Relaxed structures: RuCoAl2

In RuCoAl2, one Al atom in 16 was replaced by Ge, Cd or Sn. All runs used one cell of 32 atoms, in which the atoms and the lattice relaxed.

Ge substituting for Al in RuCoAl2 (Fm-3m), 1 in 16, relaxed in PBEsol (VASP):
{"group": "F-43m", "cell": {"a": 11.627}, "sites": [["Al", "4a", 0, 0, 0], ["Al", "4c", 0.25, 0.25, 0.25], ["Al", "4d", 0.25, 0.25, 0.75], ["Al", "24f", 0, 0, 0.2472], ["Al", "24g", 0.0005, 0.25, 0.25], ["Co", "16e", 0.1238, 0.1238, 0.6238], ["Co", "16e", 0.1255, 0.1255, 0.1255], ["Ge", "4b", 0, 0, 0.5], ["Ru", "16e", 0.1237, 0.1237, 0.3763], ["Ru", "16e", 0.1254, 0.1254, 0.8746]]}

Cd substituting for Al in RuCoAl2 (Fm-3m), 1 in 16, relaxed in PBEsol (VASP):
{"group": "F-43m", "cell": {"a": 11.693}, "sites": [["Al", "4a", 0, 0, 0], ["Al", "4c", 0.25, 0.25, 0.25], ["Al", "4d", 0.25, 0.25, 0.75], ["Al", "24f", 0, 0, 0.2487], ["Al", "24g", 0.0004, 0.25, 0.75], ["Cd", "4b", 0, 0, 0.5], ["Co", "16e", 0.125, 0.125, 0.125], ["Co", "16e", 0.1277, 0.1277, 0.6277], ["Ru", "16e", 0.125, 0.125, 0.875], ["Ru", "16e", 0.128, 0.128, 0.372]]}

Sn substituting for Al in RuCoAl2 (Fm-3m), 1 in 16, relaxed in PBEsol (VASP):
{"group": "F-43m", "cell": {"a": 11.693}, "sites": [["Al", "4a", 0, 0, 0], ["Al", "4c", 0.25, 0.25, 0.25], ["Al", "4d", 0.25, 0.25, 0.75], ["Al", "24f", 0, 0, 0.2465], ["Al", "24g", 0.0003, 0.25, 0.25], ["Co", "16e", 0.1252, 0.1252, 0.8748], ["Co", "16e", 0.1267, 0.1267, 0.3733], ["Ru", "16e", 0.1253, 0.1253, 0.1253], ["Ru", "16e", 0.1271, 0.1271, 0.6271], ["Sn", "4b", 0, 0, 0.5]]}
